Relaxed structures: InGa2AlO6

Biaxial strain was applied to InGa2AlO6 in the (001) plane. Positive strain is tensile. Indices refer to the conventional cell of the ordered crystal (Cm). The atoms and the rest of the lattice relaxed, so that the only stress is the imposed one.

InGa2AlO6 (Cm), -1.6% biaxial strain in the (001) plane, relaxed in PBEsol (VASP):
{"group": "Cm", "cell": {"a": 12.33, "b": 3.06, "c": 5.968, "beta": 102.91}, "sites": [["Al", "2a", 0.4102, 0.5, 0.2044], ["Ga", "2a", 0.1017, 0, 0.8048], ["Ga", "2a", 0.1524, 0.5, 0.3101], ["In", "2a", 0.3452, 0, 0.6809], ["O", "2a", 0.0187, 0.5, 0.7542], ["O", "2a", 0.1605, 0, 0.1153], ["O", "2a", 0.1659, 0, 0.5488], ["O", "2a", 0.3254, 0.5, 0.4133], ["O", "2a", 0.3323, 0.5, 0.9175], ["O", "2a", 0.4877, 0, 0.2507]]}

InGa2AlO6 (Cm), -0.8% biaxial strain in the (001) plane, relaxed in PBEsol (VASP):
{"group": "Cm", "cell": {"a": 12.431, "b": 3.085, "c": 5.934, "beta": 102.87}, "sites": [["Al", "2a", 0.0881, 0, 0.7931], ["Ga", "2a", 0.3475, 0, 0.6908], ["Ga", "2a", 0.4009, 0.5, 0.198], ["In", "2a", 0.1552, 0.5, 0.3185], ["O", "2a", 0.0117, 0.5, 0.7469], ["O", "2a", 0.1649, 0, 0.0814], ["O", "2a", 0.1749, 0, 0.5871], ["O", "2a", 0.3336, 0.5, 0.4504], ["O", "2a", 0.341, 0.5, 0.8861], ["O", "2a", 0.4822, 0, 0.2478]]}

InGa2AlO6 (Cm), +0.8% biaxial strain in the (001) plane, relaxed in PBEsol (VASP):
{"group": "Cm", "cell": {"a": 12.631, "b": 3.135, "c": 5.877, "beta": 102.95}, "sites": [["Al", "2a", 0.4145, 0.5, 0.2106], ["Ga", "2a", 0.0951, 0, 0.7978], ["Ga", "2a", 0.152, 0.5, 0.3084], ["In", "2a", 0.3444, 0, 0.6816], ["O", "2a", 0.0167, 0.5, 0.75], ["O", "2a", 0.1564, 0, 0.1128], ["O", "2a", 0.1673, 0, 0.5517], ["O", "2a", 0.3248, 0.5, 0.4119], ["O", "2a", 0.3399, 0.5, 0.9189], ["O", "2a", 0.4889, 0, 0.2564]]}

InGa2AlO6 (Cm), +1.6% biaxial strain in the (001) plane, relaxed in PBEsol (VASP):
{"group": "Cm", "cell": {"a": 12.731, "b": 3.159, "c": 5.853, "beta": 103.06}, "sites": [["Al", "2a", 0.4153, 0.5, 0.2118], ["Ga", "2a", 0.0937, 0, 0.7962], ["Ga", "2a", 0.1514, 0.5, 0.3083], ["In", "2a", 0.3445, 0, 0.6811], ["O", "2a", 0.0166, 0.5, 0.7496], ["O", "2a", 0.1551, 0, 0.1129], ["O", "2a", 0.1677, 0, 0.5529], ["O", "2a", 0.3249, 0.5, 0.4114], ["O", "2a", 0.3419, 0.5, 0.9183], ["O", "2a", 0.4889, 0, 0.2574]]}

InGa2AlO6 (Cm), +1.6% biaxial strain in the (001) plane, other dimensions held, relaxed in PBEsol (VASP):
{"group": "Cm", "cell": {"a": 12.731, "b": 3.159, "c": 5.909, "beta": 103.08}, "sites": [["Al", "2a", 0.4146, 0.5, 0.2105], ["Ga", "2a", 0.0946, 0, 0.7977], ["Ga", "2a", 0.151, 0.5, 0.309], ["In", "2a", 0.3449, 0, 0.6803], ["O", "2a", 0.0173, 0.5, 0.7496], ["O", "2a", 0.1543, 0, 0.1137], ["O", "2a", 0.1678, 0, 0.5535], ["O", "2a", 0.3249, 0.5, 0.411], ["O", "2a", 0.3425, 0.5, 0.9174], ["O", "2a", 0.4883, 0, 0.2574]]}
